Monoclinic Al3InGa2P2Sb4 from first principles

Al3InGa2P2Sb4 was derived from In2GaPSb2 (I-4m2; itself made from InSb by substitution) by replacing 75% of the In by Al in an ordered pattern.

Method
We optimised the atoms and lattice with plane-wave r2SCAN in our DFT code, keeping the symmetry. We then ran the hybrid PBE0 (VASP) on the result. For comparison we relaxed it with PBEsol (our DFT code).

Computing times, on virtual CPUs of a shared Intel Xeon (Granite Rapids) server
Method | k-points | One run
r2SCAN (our DFT code) | 4×4×4 | 2.1 min on 2 CPUs
PBEsol (our DFT code) | 4×4×4 | 2.4 min on 1 CPU
r2SCAN+rVV10 (VASP) | 4×4×4 | not given
PBE0 (VASP) | 2×2×2 | not given
One run is the wall time to compute the 12-atom cell from scratch, at fixed geometry with those k-points, plus any analysis of its bands, orbitals and charges, which differs between methods.

The formation energy's elemental references include orthorhombic P.

Structure
The crystal is monoclinic, C2 (No. 5), with a = 5.995 Å, b = 17.933 Å, c = 5.995 Å, β = 90.2°. Its sites are P 4c (0.261, 0.2543, 0.739); Ga 2a (0, 0.4997, 0), 2b (0, 0.9968, 1/2); Al 2b (0, 0.3242, 1/2), 2a (0, 0.8227, 0), 2b (0, 0.6800, 1/2); In 2a (0, 0.1766, 0); Sb 4c (0.261, 0.0845, 0.263), 4c (0.249, 0.4112, 0.245).

Stability
At 0 K, r2SCAN finds no imaginary vibration at the zone centre.

Properties
Property | Method and value
Band gap (eV) | r2SCAN gives 0.62, PBE0 gives 1.64, PBEsol gives 0.25
Formation energy (eV/atom) | r2SCAN gives −0.325, PBEsol gives −0.187
Volume per atom (Å³) | r2SCAN gives 26.86, PBEsol gives 26.57
Bulk modulus (GPa) | PBEsol gives 60

In r2SCAN the gap is direct in this ordered cell; the valence edge is mainly Sb p; the conduction edge is mainly Ga s, Al p and P s.